Relaxed structures: WO3

A uniaxial stress strained WO3 along [110]. Positive strain is tensile. The atoms and the rest of the lattice relaxed, so that the only stress is the imposed one.

WO3 (Pm-3m), -1% uniaxial strain along [110], relaxed in PBE (GPAW):
{"group": "Cmmm", "cell": {"a": 5.359, "b": 5.448, "c": 3.828}, "sites": [["O", "2d", 0, 0, 0.5], ["O", "4e", 0.25, 0.25, 0], ["W", "2a", 0, 0, 0]]}

WO3 (Pm-3m), -1% uniaxial strain along [110], relaxed in r2SCAN (VASP):
{"group": "Cmmm", "cell": {"a": 5.331, "b": 5.42, "c": 3.809}, "sites": [["O", "2d", 0, 0, 0.5], ["O", "4e", 0.25, 0.25, 0], ["W", "2a", 0, 0, 0]]}

WO3 (Pm-3m), -1% uniaxial strain along [110], relaxed in vdW-DF-C09 (SIESTA):
{"group": "Cmmm", "cell": {"a": 5.34, "b": 5.43, "c": 3.815}, "sites": [["O", "2d", 0, 0, 0.5], ["O", "4e", 0.25, 0.25, 0], ["W", "2a", 0, 0, 0]]}

WO3 (Pm-3m), -2% uniaxial strain along [110], relaxed in PBE (GPAW):
{"group": "Cmmm", "cell": {"a": 5.304, "b": 5.484, "c": 3.829}, "sites": [["O", "2d", 0, 0, 0.5], ["O", "4e", 0.25, 0.25, 0], ["W", "2a", 0, 0, 0]]}

WO3 (Pm-3m), -2% uniaxial strain along [110], relaxed in r2SCAN (VASP):
{"group": "Cmmm", "cell": {"a": 5.277, "b": 5.456, "c": 3.81}, "sites": [["O", "2d", 0, 0, 0.5], ["O", "4e", 0.25, 0.25, 0], ["W", "2a", 0, 0, 0]]}

WO3 (Pm-3m), -2% uniaxial strain along [110], relaxed in vdW-DF-C09 (SIESTA):
{"group": "Cmmm", "cell": {"a": 5.286, "b": 5.469, "c": 3.815}, "sites": [["O", "2d", 0, 0, 0.5], ["O", "4e", 0.25, 0.25, 0], ["W", "2a", 0, 0, 0]]}

WO3 (Pm-3m), -3% uniaxial strain along [110], relaxed in PBE (GPAW):
{"group": "Cmmm", "cell": {"a": 5.25, "b": 5.519, "c": 3.83}, "sites": [["O", "2d", 0, 0, 0.5], ["O", "4e", 0.25, 0.25, 0], ["W", "2a", 0, 0, 0]]}

WO3 (Pm-3m), -3% uniaxial strain along [110], relaxed in r2SCAN (VASP):
{"group": "Cmmm", "cell": {"a": 5.223, "b": 5.492, "c": 3.811}, "sites": [["O", "2d", 0, 0, 0.5], ["O", "4e", 0.25, 0.25, 0], ["W", "2a", 0, 0, 0]]}

WO3 (Pm-3m), -3% uniaxial strain along [110], relaxed in vdW-DF-C09 (SIESTA):
{"group": "Cmmm", "cell": {"a": 5.232, "b": 5.506, "c": 3.816}, "sites": [["O", "2d", 0, 0, 0.5], ["O", "4e", 0.25, 0.25, 0], ["W", "2a", 0, 0, 0]]}

WO3 (Pm-3m), -3% uniaxial strain along [110], other dimensions held, relaxed in PBE (GPAW):
{"group": "Cmmm", "cell": {"a": 5.25, "b": 5.413, "c": 3.827}, "sites": [["O", "2d", 0, 0, 0.5], ["O", "4e", 0.25, 0.25, 0], ["W", "2a", 0, 0, 0]]}

WO3 (Pm-3m), -3% uniaxial strain along [110], other dimensions held, relaxed in r2SCAN (VASP):
{"group": "Cmmm", "cell": {"a": 5.223, "b": 5.385, "c": 3.808}, "sites": [["O", "2d", 0, 0, 0.5], ["O", "4e", 0.25, 0.25, 0], ["W", "2a", 0, 0, 0]]}

WO3 (Pm-3m), -3% uniaxial strain along [110], other dimensions held, relaxed in vdW-DF-C09 (SIESTA):
{"group": "Cmmm", "cell": {"a": 5.232, "b": 5.394, "c": 3.814}, "sites": [["O", "2d", 0, 0, 0.5], ["O", "4e", 0.25, 0.25, 0], ["W", "2a", 0, 0, 0]]}
